Monoclinic CaCr2Ga2O7 from first principles

The starting structure is that of CaGa4O7 (C2/c), with the Ga on one of its sites replaced by Cr.

VASP relaxed the atoms and the lattice in PBE+U, with PBE PAW potentials (O, Ca_pv, Cr_pv, Ga_d), a 520 eV cutoff, Gaussian smearing of 0.05 eV, U = 3.7 eV on Cr d and 3×3×4 k-points along the computed cell's own vectors. r2SCAN was run once at that geometry, with no U, from the same starting spins. Its potential for Cr has the 3p shell in the core. The spins are collinear and spin–orbit coupling is left out, so no moment has an orbital part. An atom's moment is the part within a sphere round it, so the atoms' moments needn't add up to the cell's. In a test, such moments on V to Ni lay typically 0.2 to 0.4 μB from measured ordered moments. In a test, a search of spin orders like the one below ended with antiparallel spins for three in four known antiferromagnets, and with parallel ones for seven in eight ferromagnets.

Computing times, on virtual CPUs of a shared server
Method | k-points | Work | Runs | Total CPU time
PBE+U (VASP) | 3×3×4 | 1 cell of 24 atoms, relaxed | 5 | 3 h
r2SCAN (VASP) | 3×3×4 | 1 cell of 24 atoms, fixed geometry | 1 | 63 min
A total includes any relaxation, mostly from another method's geometry, and further runs for band edges, spin states, other properties or references, whose cells and meshes can differ.

The PBE+U formation energy is against the pure elements, each relaxed by the same method but with no U on Cr. It includes the fitted corrections of Wang et al. (2021) that the Materials Project uses: −0.687 eV for each O and −1.999 eV for each Cr. In a test on known compounds, such values lay typically 0.05 eV per atom from measured enthalpies, and over 0.18 in one case of ten. It doesn't show whether the crystal is stable against other compounds.

Net spin moment of the 24-atom cell: PBE+U gives 12.00 μB, r2SCAN gives 11.99 μB
Formation energy: PBE+U gives −2.325 eV/atom
Volume: PBE+U gives 14.45 Å³ per atom

In PBE+U the state given has parallel spins, and a gap at the computed k-points. Its spins started with sizes of 4 μB on Cr. The crystal was first relaxed from a start with parallel spins, and two other patterns of signs were then tried at that geometry. The first state is the one given. The nearest other had antiparallel spins that cancel, and lay within 1 meV per atom of Cr of it, above or below. So small a difference leaves the true order open. The relaxation kept the symmetry of the atoms and their starting spins. Any distortions of under 0.02 Å were then averaged out.

The crystal is monoclinic, C2/c (No. 15), with a = 13.523 Å, b = 9.143 Å, c = 5.751 Å, β = 102.7°. These and the sites are of the conventional cell, and the computed one has 24 atoms.

Element | Site | Position | Spin moment in PBE+U (μB) | Spin moment in r2SCAN (μB)
O | 4e | 0, 0.0439, 1/4 | 0.00 | 0.00
O | 8f | 0.1029, 0.7473, 0.1197 | −0.02 | 0.00
O | 8f | 0.1189, 0.4436, 0.1049 | −0.06 | −0.03
O | 8f | 0.1892, 0.0535, 0.0329 | 0.00 | 0.01
Ca | 4e | 0, 0.3088, 1/4 | 0.01 | 0.02
Cr | 8f | 0.3334, 0.0964, 0.1722 | 2.94 | 2.87
Ga | 8f | 0.1141, 0.0595, 0.7077 | 0.02 | 0.02